Relaxed structures: WSeTe

One point defect at a time was put into WSeTe: Se-on-W antisite (next to 6 Se); W vacancy (next to 6 Te); Se-on-Te antisite. The perfect cell has 24 atoms. Its lattice was held, and the atoms relaxed.

A neutral Se-on-W antisite (next to 6 Se) in WSeTe (P-6m2), 24-atom cell, relaxed in PBE+D3(BJ) (VASP):
{"group": "Amm2", "cell": {"a": 13.279, "b": 6.77, "c": 11.727}, "sites": [["Se", "2b", 0.5, 0, 0.768], ["Se", "4c", 0.3765, 0, 0.0028], ["Se", "4c", 0.3779, 0, 0.5054], ["Se", "8f", 0.3701, 0.2287, 0.2519], ["Te", "4c", 0.1403, 0, 0.3369], ["Te", "4c", 0.1413, 0, 0.8367], ["Te", "8f", 0.1419, 0.2497, 0.0865], ["W", "2a", 0, 0, 0.0035], ["W", "2a", 0, 0, 0.5047], ["W", "2b", 0.5, 0, 0.3377], ["W", "4d", 0, 0.2491, 0.7526], ["W", "4e", 0.5, 0.2363, 0.0883]]}

A neutral W vacancy (next to 6 Te) in WSeTe (P-6m2), 24-atom cell, relaxed in PBE+D3(BJ) (VASP):
{"group": "P-6m2", "cell": {"a": 6.77, "c": 13.279}, "sites": [["Se", "2g", 0, 0, 0.3758], ["Se", "6n", 0.0007, 0.5004, 0.3758], ["Te", "2i", "2/3", "1/3", 0.1492], ["Te", "6n", 0.1602, 0.3204, 0.1341], ["W", "1f", "2/3", "1/3", 0.5], ["W", "3j", 0.5114, 0.0229, 0], ["W", "3k", 0.1665, 0.3331, 0.5]]}

A neutral Se-on-Te antisite in WSeTe (P-6m2), 24-atom cell, relaxed in PBE+D3(BJ) (VASP):
{"group": "P3m1", "cell": {"a": 6.77, "c": 13.279}, "sites": [["Se", "1a", 0, 0, 0.1267], ["Se", "1b", "1/3", "2/3", 0.3757], ["Se", "1b", "1/3", "2/3", 0.6239], ["Se", "3d", 0.3323, 0.1661, 0.3755], ["Se", "3d", 0.3338, 0.1669, 0.624], ["Te", "1a", 0, 0, 0.8574], ["Te", "3d", 0.5002, 0.0004, 0.1424], ["Te", "3d", 0.5006, 0.0011, 0.8614], ["W", "1a", 0, 0, 0.5002], ["W", "1b", "1/3", "2/3", 0.0016], ["W", "3d", 0.3274, 0.1637, 0.0019], ["W", "3d", 0.5001, 0.0002, 0.4996]]}
